Relaxed structures from a DFT study of C on Ge's site in Ge (Fd-3m)

They can include metastable forms and reference structures, such as a clean host or a free molecule. Learned potentials proposed many of the starting structures, and made any amorphous part.

A periodic cell (CGe53), relaxed in r2SCAN with forces of up to 0.17 eV/Å left:
54
Lattice="8.5147 -8.5147 0 8.5147 0 8.5147 0 -8.5147 8.5147" pbc="T T T"
Ge 7.991 -6.562 1.929
Ge 1.945 -0.529 1.928
Ge 4.967 -3.547 2.114
Ge 9.232 -10.602 3.506
Ge 6.428 -7.789 3.505
Ge 3.551 -4.962 3.55
Ge 7.803 -9.222 4.948
Ge 10.647 -6.386 4.948
Ge 4.966 -6.381 4.968
Ge 2.128 -3.55 4.967
Ge 7.806 -3.546 4.967
Ge 4.968 -0.714 4.967
Ge 9.209 -13.541 6.443
Ge 6.389 -10.639 6.379
Ge 12.061 -10.643 6.393
Ge 3.49 -7.817 6.439
Ge 9.225 -7.804 6.379
Ge 6.389 -4.964 6.393
Ge 7.804 -12.056 7.791
Ge 4.969 -9.226 7.79
Ge 10.642 -9.219 7.798
Ge 7.807 -6.389 7.798
Ge 13.482 -6.383 7.789
Ge 10.646 -3.553 7.791
Ge 4.967 -3.548 7.805
Ge 1.927 -6.586 7.993
Ge 8.006 -0.511 7.991
Ge 6.438 -13.527 9.208
Ge 12.011 -13.532 9.227
Ge 3.498 -10.594 9.208
Ge 9.228 -10.642 9.226
Ge 14.951 -10.593 9.226
Ge 6.383 -7.803 9.226
Ge 12.069 -7.804 9.226
Ge 9.223 -4.965 9.226
C 9.221 -16.321 9.259
Ge 10.647 -12.063 10.638
Ge 7.805 -9.223 10.635
Ge 13.489 -9.222 10.64
Ge 4.963 -6.385 10.639
Ge 10.645 -6.385 10.635
Ge 7.804 -3.543 10.638
Ge 12.022 -16.33 12.019
Ge 9.222 -13.52 12.019
Ge 14.899 -13.478 12.057
Ge 6.385 -10.646 12.065
Ge 12.067 -10.642 12.057
Ge 9.226 -7.803 12.063
Ge 13.483 -12.061 13.47
Ge 10.648 -9.227 13.467
Ge 7.801 -6.382 13.467
Ge 12.063 -13.481 14.894
Ge 14.96 -16.307 14.953
Ge 9.241 -10.583 14.957

A periodic cell (CGe53, charge -2), relaxed in r2SCAN with forces of up to 0.12 eV/Å left:
54
Lattice="8.5147 -8.5147 0 8.5147 0 8.5147 0 -8.5147 8.5147" pbc="T T T"
Ge 8.008 -6.545 1.877
Ge 1.964 -0.51 1.876
Ge 4.973 -3.54 2.109
Ge 9.269 -10.58 3.485
Ge 6.452 -7.759 3.487
Ge 3.561 -4.954 3.554
Ge 7.804 -9.227 4.936
Ge 10.645 -6.383 4.932
Ge 4.96 -6.394 4.966
Ge 2.121 -3.555 4.967
Ge 7.824 -3.523 4.965
Ge 4.989 -0.692 4.964
Ge 9.216 -13.534 6.448
Ge 6.387 -10.638 6.382
Ge 12.075 -10.644 6.379
Ge 3.49 -7.809 6.447
Ge 9.226 -7.804 6.376
Ge 6.386 -4.954 6.379
Ge 7.777 -12.08 7.804
Ge 4.943 -9.25 7.803
Ge 10.646 -9.227 7.793
Ge 7.802 -6.384 7.793
Ge 13.502 -6.369 7.796
Ge 4.97 -3.545 7.815
Ge 10.663 -3.533 7.795
Ge 1.904 -6.604 7.995
Ge 8.053 -0.467 7.986
Ge 11.999 -13.54 9.222
Ge 9.219 -10.652 9.22
Ge 14.976 -10.572 9.209
Ge 6.373 -7.808 9.22
Ge 12.072 -7.802 9.219
Ge 9.23 -4.961 9.218
C 9.213 -16.331 9.266
Ge 6.422 -13.532 9.28
Ge 3.494 -10.61 9.278
Ge 10.632 -12.077 10.648
Ge 7.797 -9.229 10.637
Ge 13.5 -9.217 10.642
Ge 4.948 -6.395 10.647
Ge 10.651 -6.381 10.638
Ge 7.815 -3.534 10.641
Ge 11.999 -16.366 12.01
Ge 9.178 -13.542 12.01
Ge 14.902 -13.484 12.053
Ge 6.377 -10.653 12.073
Ge 12.06 -10.64 12.053
Ge 9.224 -7.805 12.065
Ge 13.48 -12.064 13.469
Ge 10.643 -9.233 13.479
Ge 7.796 -6.386 13.479
Ge 12.058 -13.492 14.893
Ge 14.957 -16.333 14.968
Ge 9.214 -10.591 14.969

A periodic cell (CGe53, charge -1, net moment 1 μB), relaxed in r2SCAN with forces of up to 0.16 eV/Å left:
54
Lattice="8.5147 -8.5147 0 8.5147 0 8.5147 0 -8.5147 8.5147" pbc="T T T"
Ge 7.995 -6.551 1.904
Ge 1.958 -0.525 1.904
Ge 4.971 -3.542 2.112
Ge 9.26 -10.594 3.498
Ge 6.438 -7.764 3.498
Ge 3.557 -4.958 3.553
Ge 7.804 -9.224 4.935
Ge 10.644 -6.386 4.935
Ge 4.958 -6.388 4.974
Ge 2.123 -3.558 4.974
Ge 7.815 -3.531 4.97
Ge 4.981 -0.701 4.97
Ge 9.211 -13.542 6.449
Ge 6.389 -10.636 6.376
Ge 12.069 -10.644 6.388
Ge 3.485 -7.812 6.446
Ge 9.224 -7.805 6.375
Ge 6.388 -4.958 6.388
Ge 7.786 -12.068 7.795
Ge 4.953 -9.241 7.794
Ge 10.644 -9.222 7.797
Ge 7.806 -6.387 7.796
Ge 13.496 -6.371 7.791
Ge 4.966 -3.549 7.814
Ge 10.66 -3.542 7.79
Ge 1.911 -6.599 7.997
Ge 8.026 -0.493 7.991
Ge 12.001 -13.54 9.221
Ge 9.223 -10.65 9.221
Ge 14.963 -10.584 9.214
Ge 6.373 -7.806 9.22
Ge 12.076 -7.802 9.221
Ge 9.228 -4.959 9.22
C 9.219 -16.325 9.269
Ge 6.43 -13.527 9.251
Ge 3.498 -10.603 9.25
Ge 10.637 -12.073 10.643
Ge 7.802 -9.224 10.632
Ge 13.499 -9.217 10.642
Ge 4.952 -6.391 10.644
Ge 10.65 -6.382 10.633
Ge 7.812 -3.535 10.64
Ge 12.013 -16.354 12.016
Ge 9.193 -13.528 12.016
Ge 14.901 -13.48 12.05
Ge 6.383 -10.646 12.068
Ge 12.065 -10.642 12.05
Ge 9.226 -7.803 12.062
Ge 13.482 -12.061 13.466
Ge 10.646 -9.231 13.47
Ge 7.798 -6.383 13.47
Ge 12.061 -13.488 14.887
Ge 14.962 -16.32 14.962
Ge 9.229 -10.585 14.965

A periodic cell (CGe127, charge -1, net moment 1 μB), relaxed in r2SCAN:
128
Lattice="11.353 -11.353 0 11.353 0 11.353 0 -11.353 11.353" pbc="T T T"
Ge 10.84 -9.408 1.919
Ge 1.942 -0.514 1.919
Ge 7.837 -6.412 2.122
Ge 4.939 -3.515 2.122
Ge 12.075 -13.415 3.486
Ge 9.29 -10.629 3.487
Ge 6.395 -7.803 3.55
Ge 3.55 -4.958 3.55
Ge 10.639 -12.066 4.95
Ge 7.834 -9.225 4.938
Ge 10.647 -6.411 4.937
Ge 2.127 -3.519 4.938
Ge 4.941 -0.705 4.938
Ge 13.486 -9.219 4.952
Ge 4.967 -6.386 4.968
Ge 7.805 -3.546 4.969
Ge 12.064 -16.321 6.395
Ge 9.226 -13.48 6.388
Ge 14.9 -13.479 6.385
Ge 6.385 -10.641 6.395
Ge 12.062 -10.644 6.374
Ge 3.547 -7.805 6.403
Ge 9.226 -7.805 6.385
Ge 6.386 -4.967 6.391
Ge 10.64 -14.902 7.807
Ge 7.803 -12.066 7.807
Ge 13.478 -12.059 7.8
Ge 4.929 -9.234 7.844
Ge 10.646 -9.227 7.8
Ge 16.32 -9.221 7.803
Ge 2.117 -6.424 7.844
Ge 7.804 -6.385 7.806
Ge 13.484 -6.384 7.803
Ge 4.967 -3.548 7.806
Ge 10.654 -3.509 7.84
Ge 7.843 -0.699 7.839
Ge 9.221 -16.321 9.233
Ge 14.898 -16.329 9.23
Ge 6.383 -13.483 9.234
Ge 12.064 -13.483 9.229
Ge 17.749 -13.479 9.228
Ge 9.222 -10.641 9.229
Ge 14.901 -10.645 9.229
Ge 6.376 -7.807 9.23
Ge 12.061 -7.805 9.229
Ge 9.226 -4.957 9.228
Ge 12.05 -19.23 9.302
Ge 3.474 -10.654 9.302
Ge 10.631 -17.751 10.644
Ge 7.799 -14.906 10.648
Ge 13.478 -14.909 10.646
Ge 4.952 -12.074 10.644
Ge 10.641 -12.064 10.643
Ge 16.328 -12.061 10.644
Ge 7.796 -9.227 10.646
Ge 13.482 -9.224 10.643
Ge 19.169 -9.213 10.641
Ge 10.645 -6.378 10.644
Ge 16.325 -6.381 10.646
Ge 7.837 -3.516 10.65
Ge 13.492 -3.537 10.641
Ge 4.932 -6.42 10.652
Ge 1.926 -9.425 10.841
Ge 10.85 -0.504 10.836
C 12.058 -22 12.081
Ge 9.283 -19.222 12.08
Ge 14.83 -19.227 12.074
Ge 6.382 -16.323 12.083
Ge 12.059 -16.336 12.069
Ge 17.738 -16.321 12.07
Ge 9.221 -13.484 12.069
Ge 14.901 -13.482 12.063
Ge 3.482 -13.423 12.08
Ge 20.645 -13.413 12.066
Ge 6.369 -10.646 12.068
Ge 12.061 -10.645 12.068
Ge 17.754 -10.643 12.067
Ge 9.223 -7.805 12.063
Ge 14.901 -7.804 12.068
Ge 12.062 -4.952 12.067
Ge 13.48 -17.752 13.491
Ge 10.643 -14.907 13.482
Ge 16.317 -14.9 13.485
Ge 7.797 -12.062 13.482
Ge 13.482 -12.064 13.482
Ge 19.172 -12.063 13.489
Ge 4.952 -9.225 13.492
Ge 10.641 -9.224 13.483
Ge 16.326 -9.225 13.48
Ge 7.805 -6.389 13.485
Ge 13.48 -6.38 13.48
Ge 10.642 -3.535 13.488
Ge 14.833 -22.01 14.844
Ge 12.049 -19.225 14.843
Ge 17.737 -19.164 14.906
Ge 9.221 -16.328 14.906
Ge 14.894 -16.321 14.906
Ge 20.58 -16.32 14.904
Ge 6.376 -13.484 14.906
Ge 12.058 -13.482 14.908
Ge 17.739 -13.478 14.904
Ge 9.223 -10.648 14.907
Ge 14.899 -10.64 14.906
Ge 12.065 -7.807 14.906
Ge 16.318 -17.74 16.318
Ge 13.477 -14.903 16.323
Ge 19.158 -14.901 16.319
Ge 10.642 -12.064 16.33
Ge 16.319 -12.061 16.321
Ge 7.802 -9.229 16.323
Ge 13.48 -9.225 16.33
Ge 10.644 -6.387 16.321
Ge 14.897 -19.161 17.742
Ge 20.576 -19.162 17.742
Ge 17.737 -16.321 17.744
Ge 14.897 -13.481 17.742
Ge 17.735 -22.003 17.751
Ge 12.055 -16.323 17.75
Ge 9.222 -13.484 17.758
Ge 12.06 -10.645 17.758
Ge 19.159 -17.741 19.159
Ge 16.317 -14.899 19.159
Ge 13.484 -12.07 19.168
Ge 10.635 -9.222 19.168
Ge 17.736 -19.159 20.584
Ge 14.899 -16.322 20.584
Ge 20.643 -21.994 20.655
Ge 12.065 -13.415 20.655

A periodic cell (CGe127), relaxed in r2SCAN:
128
Lattice="11.353 -11.353 0 11.353 0 11.353 0 -11.353 11.353" pbc="T T T"
Ge 10.84 -9.42 1.934
Ge 1.933 -0.514 1.934
Ge 7.838 -6.418 2.124
Ge 4.936 -3.517 2.123
Ge 12.052 -13.418 3.483
Ge 9.287 -10.653 3.483
Ge 6.391 -7.805 3.543
Ge 3.547 -4.962 3.544
Ge 7.837 -9.228 4.934
Ge 10.648 -6.417 4.935
Ge 2.126 -3.518 4.935
Ge 4.937 -0.706 4.935
Ge 10.64 -12.067 4.966
Ge 13.486 -9.221 4.966
Ge 4.968 -6.386 4.968
Ge 7.805 -3.549 4.968
Ge 12.063 -16.317 6.383
Ge 9.223 -13.482 6.386
Ge 14.899 -13.479 6.378
Ge 6.388 -10.643 6.383
Ge 12.062 -10.643 6.379
Ge 3.546 -7.806 6.39
Ge 9.226 -7.806 6.378
Ge 6.386 -4.966 6.385
Ge 10.645 -14.901 7.808
Ge 7.807 -12.062 7.807
Ge 13.482 -12.062 7.802
Ge 4.938 -9.23 7.834
Ge 10.645 -9.226 7.802
Ge 16.319 -9.226 7.808
Ge 2.125 -6.417 7.835
Ge 7.805 -6.386 7.804
Ge 13.481 -6.388 7.808
Ge 4.968 -3.549 7.804
Ge 10.649 -3.518 7.835
Ge 7.837 -0.706 7.835
Ge 9.222 -16.318 9.222
Ge 14.899 -16.325 9.223
Ge 6.387 -13.483 9.222
Ge 12.064 -13.48 9.224
Ge 17.745 -13.479 9.223
Ge 9.225 -10.641 9.224
Ge 14.899 -10.645 9.224
Ge 6.38 -7.806 9.223
Ge 12.06 -7.806 9.224
Ge 9.226 -4.961 9.223
Ge 12.053 -19.218 9.283
Ge 3.486 -10.653 9.284
Ge 10.642 -17.74 10.64
Ge 7.807 -14.9 10.646
Ge 13.481 -14.904 10.644
Ge 4.967 -12.066 10.64
Ge 10.644 -12.063 10.644
Ge 16.324 -12.063 10.644
Ge 7.803 -9.225 10.644
Ge 13.482 -9.224 10.644
Ge 19.16 -9.222 10.64
Ge 4.938 -6.416 10.647
Ge 10.645 -6.383 10.644
Ge 16.319 -6.387 10.646
Ge 7.836 -3.518 10.646
Ge 13.485 -3.547 10.64
Ge 1.939 -9.415 10.835
Ge 10.835 -0.519 10.836
Ge 9.287 -19.22 12.05
Ge 3.484 -13.417 12.049
C 12.062 -21.995 12.063
Ge 14.84 -19.219 12.071
Ge 6.386 -16.319 12.062
Ge 12.063 -16.325 12.061
Ge 17.739 -16.319 12.061
Ge 9.225 -13.48 12.064
Ge 14.9 -13.48 12.058
Ge 20.638 -13.42 12.071
Ge 6.38 -10.642 12.061
Ge 12.062 -10.643 12.061
Ge 17.745 -10.644 12.061
Ge 9.225 -7.806 12.058
Ge 14.9 -7.806 12.064
Ge 12.062 -4.961 12.061
Ge 13.487 -17.74 13.486
Ge 10.645 -14.904 13.481
Ge 16.319 -14.9 13.48
Ge 7.803 -12.062 13.481
Ge 13.482 -12.063 13.481
Ge 19.16 -12.068 13.486
Ge 4.966 -9.22 13.486
Ge 10.644 -9.224 13.481
Ge 16.324 -9.226 13.481
Ge 7.807 -6.388 13.481
Ge 13.481 -6.383 13.481
Ge 10.64 -3.547 13.486
Ge 14.838 -21.985 14.836
Ge 12.073 -19.221 14.836
Ge 17.74 -19.157 14.901
Ge 9.225 -16.324 14.897
Ge 14.902 -16.317 14.902
Ge 20.576 -16.321 14.901
Ge 6.381 -13.48 14.896
Ge 12.06 -13.48 14.898
Ge 17.737 -13.483 14.901
Ge 9.225 -10.645 14.898
Ge 14.899 -10.641 14.898
Ge 12.065 -7.806 14.898
Ge 16.32 -17.74 16.321
Ge 13.48 -14.9 16.32
Ge 19.159 -14.901 16.32
Ge 10.645 -12.062 16.323
Ge 16.319 -12.061 16.319
Ge 7.807 -9.227 16.319
Ge 13.482 -9.225 16.323
Ge 10.646 -6.388 16.319
Ge 17.737 -21.996 17.737
Ge 14.901 -19.157 17.739
Ge 20.575 -19.156 17.736
Ge 12.062 -16.322 17.737
Ge 17.739 -16.319 17.735
Ge 9.226 -13.48 17.743
Ge 14.903 -13.483 17.736
Ge 12.063 -10.643 17.742
Ge 19.157 -17.738 19.157
Ge 16.322 -14.902 19.157
Ge 13.487 -12.067 19.159
Ge 10.64 -9.221 19.158
Ge 20.638 -21.986 20.636
Ge 17.737 -19.156 20.575
Ge 14.902 -16.32 20.575
Ge 12.072 -13.419 20.637

A periodic cell (CGe53), relaxed in HSE06:
54
Lattice="8.5147 -8.5147 0 8.5147 0 8.5147 0 -8.5147 8.5147" pbc="T T T"
Ge 7.991 -6.562 1.929
Ge 1.945 -0.529 1.928
Ge 4.967 -3.547 2.114
Ge 9.232 -10.602 3.506
Ge 6.428 -7.789 3.505
Ge 3.551 -4.962 3.55
Ge 7.803 -9.222 4.948
Ge 10.647 -6.386 4.948
Ge 4.966 -6.381 4.968
Ge 2.128 -3.55 4.967
Ge 7.806 -3.546 4.967
Ge 4.968 -0.714 4.967
Ge 9.209 -13.541 6.443
Ge 6.389 -10.639 6.379
Ge 12.061 -10.643 6.393
Ge 3.49 -7.817 6.439
Ge 9.225 -7.804 6.379
Ge 6.389 -4.964 6.393
Ge 7.804 -12.056 7.791
Ge 4.969 -9.226 7.79
Ge 10.642 -9.219 7.798
Ge 7.807 -6.389 7.798
Ge 13.482 -6.383 7.789
Ge 10.646 -3.553 7.791
Ge 4.967 -3.548 7.805
Ge 1.927 -6.586 7.993
Ge 8.006 -0.511 7.991
Ge 6.438 -13.527 9.208
Ge 12.011 -13.532 9.227
Ge 3.498 -10.594 9.208
Ge 9.228 -10.642 9.226
Ge 14.951 -10.593 9.226
Ge 6.383 -7.803 9.226
Ge 12.069 -7.804 9.226
Ge 9.223 -4.965 9.226
C 9.221 -16.321 9.259
Ge 10.647 -12.063 10.638
Ge 7.805 -9.223 10.635
Ge 13.489 -9.222 10.64
Ge 4.963 -6.385 10.639
Ge 10.645 -6.385 10.635
Ge 7.804 -3.543 10.638
Ge 12.022 -16.33 12.019
Ge 9.222 -13.52 12.019
Ge 14.899 -13.478 12.057
Ge 6.385 -10.646 12.065
Ge 12.067 -10.642 12.057
Ge 9.226 -7.803 12.063
Ge 13.483 -12.061 13.47
Ge 10.648 -9.227 13.467
Ge 7.801 -6.382 13.467
Ge 12.063 -13.481 14.894
Ge 14.96 -16.307 14.953
Ge 9.241 -10.583 14.957

A periodic cell (CGe53, charge -1, net moment 1 μB), relaxed in HSE06:
54
Lattice="8.5147 -8.5147 0 8.5147 0 8.5147 0 -8.5147 8.5147" pbc="T T T"
Ge 7.995 -6.551 1.904
Ge 1.958 -0.525 1.904
Ge 4.971 -3.542 2.112
Ge 9.26 -10.594 3.498
Ge 6.438 -7.764 3.498
Ge 3.557 -4.958 3.553
Ge 7.804 -9.224 4.935
Ge 10.644 -6.386 4.935
Ge 4.958 -6.388 4.974
Ge 2.123 -3.558 4.974
Ge 7.815 -3.531 4.97
Ge 4.981 -0.701 4.97
Ge 9.211 -13.542 6.449
Ge 6.389 -10.636 6.376
Ge 12.069 -10.644 6.388
Ge 3.485 -7.812 6.446
Ge 9.224 -7.805 6.375
Ge 6.388 -4.958 6.388
Ge 7.786 -12.068 7.795
Ge 4.953 -9.241 7.794
Ge 10.644 -9.222 7.797
Ge 7.806 -6.387 7.796
Ge 13.496 -6.371 7.791
Ge 4.966 -3.549 7.814
Ge 10.66 -3.542 7.79
Ge 1.911 -6.599 7.997
Ge 8.026 -0.493 7.991
Ge 12.001 -13.54 9.221
Ge 9.223 -10.65 9.221
Ge 14.963 -10.584 9.214
Ge 6.373 -7.806 9.22
Ge 12.076 -7.802 9.221
Ge 9.228 -4.959 9.22
C 9.219 -16.325 9.269
Ge 6.43 -13.527 9.251
Ge 3.498 -10.603 9.25
Ge 10.637 -12.073 10.643
Ge 7.802 -9.224 10.632
Ge 13.499 -9.217 10.642
Ge 4.952 -6.391 10.644
Ge 10.65 -6.382 10.633
Ge 7.812 -3.535 10.64
Ge 12.013 -16.354 12.016
Ge 9.193 -13.528 12.016
Ge 14.901 -13.48 12.05
Ge 6.383 -10.646 12.068
Ge 12.065 -10.642 12.05
Ge 9.226 -7.803 12.062
Ge 13.482 -12.061 13.466
Ge 10.646 -9.231 13.47
Ge 7.798 -6.383 13.47
Ge 12.061 -13.488 14.887
Ge 14.962 -16.32 14.962
Ge 9.229 -10.585 14.965

A periodic cell (CGe53, charge -2), relaxed in HSE06:
54
Lattice="8.5147 -8.5147 0 8.5147 0 8.5147 0 -8.5147 8.5147" pbc="T T T"
Ge 8.009 -6.545 1.87
Ge 1.965 -0.51 1.868
Ge 4.976 -3.537 2.101
Ge 9.29 -10.584 3.486
Ge 6.448 -7.738 3.487
Ge 3.566 -4.95 3.551
Ge 7.802 -9.228 4.917
Ge 10.642 -6.385 4.916
Ge 4.952 -6.394 4.975
Ge 2.121 -3.565 4.975
Ge 7.825 -3.516 4.969
Ge 4.994 -0.689 4.969
Ge 6.391 -10.633 6.38
Ge 12.074 -10.641 6.379
Ge 9.223 -7.807 6.365
Ge 6.389 -4.954 6.379
Ge 9.213 -13.54 6.456
Ge 3.484 -7.81 6.454
Ge 7.767 -12.085 7.804
Ge 4.936 -9.258 7.804
Ge 10.643 -9.223 7.797
Ge 7.805 -6.387 7.795
Ge 13.509 -6.359 7.795
Ge 4.966 -3.549 7.812
Ge 10.673 -3.529 7.793
Ge 1.905 -6.604 7.999
Ge 8.051 -0.471 7.99
Ge 11.999 -13.54 9.219
Ge 9.218 -10.661 9.22
Ge 14.971 -10.576 9.199
Ge 6.364 -7.81 9.219
Ge 12.083 -7.801 9.219
Ge 9.231 -4.952 9.218
C 9.213 -16.331 9.263
Ge 6.424 -13.534 9.294
Ge 3.491 -10.609 9.292
Ge 7.798 -9.227 10.634
Ge 13.512 -9.215 10.646
Ge 10.653 -6.38 10.636
Ge 7.816 -3.523 10.643
Ge 10.631 -12.084 10.652
Ge 4.941 -6.396 10.651
Ge 12.002 -16.381 12.009
Ge 9.162 -13.539 12.01
Ge 14.901 -13.481 12.048
Ge 12.064 -10.641 12.05
Ge 6.376 -10.651 12.072
Ge 9.225 -7.805 12.069
Ge 13.481 -12.063 13.469
Ge 10.645 -9.239 13.48
Ge 7.791 -6.383 13.479
Ge 12.053 -13.497 14.886
Ge 14.962 -16.334 14.976
Ge 9.214 -10.588 14.977

A periodic cell (CGe53), relaxed in DD-RSH-CAM:
54
Lattice="8.5147 -8.5147 0 8.5147 0 8.5147 0 -8.5147 8.5147" pbc="T T T"
Ge 7.991 -6.562 1.929
Ge 1.945 -0.529 1.928
Ge 4.967 -3.547 2.114
Ge 9.232 -10.602 3.506
Ge 6.428 -7.789 3.505
Ge 3.551 -4.962 3.55
Ge 7.803 -9.222 4.948
Ge 10.647 -6.386 4.948
Ge 4.966 -6.381 4.968
Ge 2.128 -3.55 4.967
Ge 7.806 -3.546 4.967
Ge 4.968 -0.714 4.967
Ge 9.209 -13.541 6.443
Ge 6.389 -10.639 6.379
Ge 12.061 -10.643 6.393
Ge 3.49 -7.817 6.439
Ge 9.225 -7.804 6.379
Ge 6.389 -4.964 6.393
Ge 7.804 -12.056 7.791
Ge 4.969 -9.226 7.79
Ge 10.642 -9.219 7.798
Ge 7.807 -6.389 7.798
Ge 13.482 -6.383 7.789
Ge 10.646 -3.553 7.791
Ge 4.967 -3.548 7.805
Ge 1.927 -6.586 7.993
Ge 8.006 -0.511 7.991
Ge 6.438 -13.527 9.208
Ge 12.011 -13.532 9.227
Ge 3.498 -10.594 9.208
Ge 9.228 -10.642 9.226
Ge 14.951 -10.593 9.226
Ge 6.383 -7.803 9.226
Ge 12.069 -7.804 9.226
Ge 9.223 -4.965 9.226
C 9.221 -16.321 9.259
Ge 10.647 -12.063 10.638
Ge 7.805 -9.223 10.635
Ge 13.489 -9.222 10.64
Ge 4.963 -6.385 10.639
Ge 10.645 -6.385 10.635
Ge 7.804 -3.543 10.638
Ge 12.022 -16.33 12.019
Ge 9.222 -13.52 12.019
Ge 14.899 -13.478 12.057
Ge 6.385 -10.646 12.065
Ge 12.067 -10.642 12.057
Ge 9.226 -7.803 12.063
Ge 13.483 -12.061 13.47
Ge 10.648 -9.227 13.467
Ge 7.801 -6.382 13.467
Ge 12.063 -13.481 14.894
Ge 14.96 -16.307 14.953
Ge 9.241 -10.583 14.957

A periodic cell (CGe53, charge -1, net moment 1 μB), relaxed in DD-RSH-CAM:
54
Lattice="8.5147 -8.5147 0 8.5147 0 8.5147 0 -8.5147 8.5147" pbc="T T T"
Ge 7.995 -6.551 1.904
Ge 1.958 -0.525 1.904
Ge 4.971 -3.542 2.112
Ge 9.26 -10.594 3.498
Ge 6.438 -7.764 3.498
Ge 3.557 -4.958 3.553
Ge 7.804 -9.224 4.935
Ge 10.644 -6.386 4.935
Ge 4.958 -6.388 4.974
Ge 2.123 -3.558 4.974
Ge 7.815 -3.531 4.97
Ge 4.981 -0.701 4.97
Ge 9.211 -13.542 6.449
Ge 6.389 -10.636 6.376
Ge 12.069 -10.644 6.388
Ge 3.485 -7.812 6.446
Ge 9.224 -7.805 6.375
Ge 6.388 -4.958 6.388
Ge 7.786 -12.068 7.795
Ge 4.953 -9.241 7.794
Ge 10.644 -9.222 7.797
Ge 7.806 -6.387 7.796
Ge 13.496 -6.371 7.791
Ge 4.966 -3.549 7.814
Ge 10.66 -3.542 7.79
Ge 1.911 -6.599 7.997
Ge 8.026 -0.493 7.991
Ge 12.001 -13.54 9.221
Ge 9.223 -10.65 9.221
Ge 14.963 -10.584 9.214
Ge 6.373 -7.806 9.22
Ge 12.076 -7.802 9.221
Ge 9.228 -4.959 9.22
C 9.219 -16.325 9.269
Ge 6.43 -13.527 9.251
Ge 3.498 -10.603 9.25
Ge 10.637 -12.073 10.643
Ge 7.802 -9.224 10.632
Ge 13.499 -9.217 10.642
Ge 4.952 -6.391 10.644
Ge 10.65 -6.382 10.633
Ge 7.812 -3.535 10.64
Ge 12.013 -16.354 12.016
Ge 9.193 -13.528 12.016
Ge 14.901 -13.48 12.05
Ge 6.383 -10.646 12.068
Ge 12.065 -10.642 12.05
Ge 9.226 -7.803 12.062
Ge 13.482 -12.061 13.466
Ge 10.646 -9.231 13.47
Ge 7.798 -6.383 13.47
Ge 12.061 -13.488 14.887
Ge 14.962 -16.32 14.962
Ge 9.229 -10.585 14.965

A periodic cell (CGe53, charge -2), relaxed in DD-RSH-CAM:
54
Lattice="8.5147 -8.5147 0 8.5147 0 8.5147 0 -8.5147 8.5147" pbc="T T T"
Ge 8.01 -6.546 1.867
Ge 1.963 -0.51 1.865
Ge 4.975 -3.538 2.102
Ge 9.298 -10.582 3.485
Ge 6.45 -7.73 3.486
Ge 3.565 -4.951 3.554
Ge 7.802 -9.228 4.912
Ge 10.641 -6.387 4.913
Ge 4.951 -6.398 4.978
Ge 2.117 -3.567 4.977
Ge 7.826 -3.516 4.971
Ge 4.994 -0.687 4.972
Ge 6.392 -10.631 6.38
Ge 12.075 -10.643 6.379
Ge 9.222 -7.808 6.364
Ge 6.387 -4.953 6.379
Ge 9.219 -13.546 6.46
Ge 3.478 -7.803 6.458
Ge 7.769 -12.087 7.803
Ge 4.934 -9.256 7.803
Ge 10.644 -9.224 7.795
Ge 7.804 -6.387 7.794
Ge 13.51 -6.362 7.795
Ge 4.966 -3.549 7.815
Ge 10.671 -3.528 7.794
Ge 1.901 -6.607 8.002
Ge 8.054 -0.468 7.993
Ge 11.995 -13.544 9.211
Ge 9.219 -10.662 9.22
Ge 14.974 -10.573 9.191
Ge 6.362 -7.808 9.219
Ge 12.084 -7.803 9.22
Ge 9.229 -4.951 9.22
C 9.213 -16.331 9.265
Ge 6.426 -13.534 9.297
Ge 3.492 -10.607 9.295
Ge 7.798 -9.227 10.633
Ge 13.517 -9.215 10.646
Ge 10.653 -6.38 10.636
Ge 7.816 -3.518 10.644
Ge 10.631 -12.087 10.652
Ge 4.937 -6.396 10.651
Ge 12.001 -16.388 12.007
Ge 9.155 -13.539 12.007
Ge 14.903 -13.481 12.046
Ge 12.063 -10.64 12.047
Ge 6.377 -10.65 12.073
Ge 9.225 -7.805 12.069
Ge 13.482 -12.062 13.468
Ge 10.646 -9.238 13.481
Ge 7.792 -6.383 13.48
Ge 12.054 -13.497 14.886
Ge 14.968 -16.339 14.977
Ge 9.21 -10.583 14.979
